Relaxed structures: Sn2SbS2I3

Biaxial strain was applied to Sn2SbS2I3 in the (010) plane. Positive strain is tensile. Indices refer to the conventional cell of the ordered crystal (Cmcm). The atoms and the rest of the lattice relaxed, so that the only stress is the imposed one.

Sn2SbS2I3 (Cmcm), unstable to distortion according to a learned potential, relaxed in rev-vdW-DF2 (Quantum ESPRESSO):
{"group": "Cmcm", "cell": {"a": 4.28, "b": 14.067, "c": 16.03}, "sites": [["I", "4c", 0, 0.1451, 0.25], ["I", "8f", 0, 0.4358, 0.1331], ["S", "8f", 0, 0.2697, 0.5851], ["Sb", "4c", 0, 0.2011, 0.75], ["Sn", "8f", 0, 0.1305, 0.0246]]}

Sn2SbS2I3 (Cmcm), +1% biaxial strain in the (010) plane, relaxed in rev-vdW-DF2 (Quantum ESPRESSO):
{"group": "Cmcm", "cell": {"a": 4.323, "b": 13.951, "c": 16.193}, "sites": [["I", "4c", 0, 0.1458, 0.25], ["I", "8f", 0, 0.4352, 0.1337], ["S", "8f", 0, 0.271, 0.5852], ["Sb", "4c", 0, 0.2008, 0.75], ["Sn", "8f", 0, 0.1308, 0.0236]]}

Sn2SbS2I3 (Cmcm), +2% biaxial strain in the (010) plane, relaxed in rev-vdW-DF2 (Quantum ESPRESSO):
{"group": "Cmcm", "cell": {"a": 4.365, "b": 13.842, "c": 16.353}, "sites": [["I", "4c", 0, 0.1462, 0.25], ["I", "8f", 0, 0.4344, 0.1344], ["S", "8f", 0, 0.2726, 0.5852], ["Sb", "4c", 0, 0.201, 0.75], ["Sn", "8f", 0, 0.1312, 0.0223]]}

Sn2SbS2I3 (Cmcm), +3% biaxial strain in the (010) plane, relaxed in rev-vdW-DF2 (Quantum ESPRESSO):
{"group": "Cmcm", "cell": {"a": 4.408, "b": 13.74, "c": 16.513}, "sites": [["I", "4c", 0, 0.1465, 0.25], ["I", "8f", 0, 0.4335, 0.1351], ["S", "8f", 0, 0.2742, 0.5851], ["Sb", "4c", 0, 0.2013, 0.75], ["Sn", "8f", 0, 0.1317, 0.0211]]}

Sn2SbS2I3 (Cmcm), +3% biaxial strain in the (010) plane, other dimensions held, relaxed in rev-vdW-DF2 (Quantum ESPRESSO):
{"group": "Cmcm", "cell": {"a": 4.408, "b": 14.066, "c": 16.513}, "sites": [["I", "4c", 0, 0.1475, 0.25], ["I", "8f", 0, 0.4307, 0.1352], ["S", "8f", 0, 0.2741, 0.5849], ["Sb", "4c", 0, 0.2031, 0.75], ["Sn", "8f", 0, 0.1335, 0.0199]]}
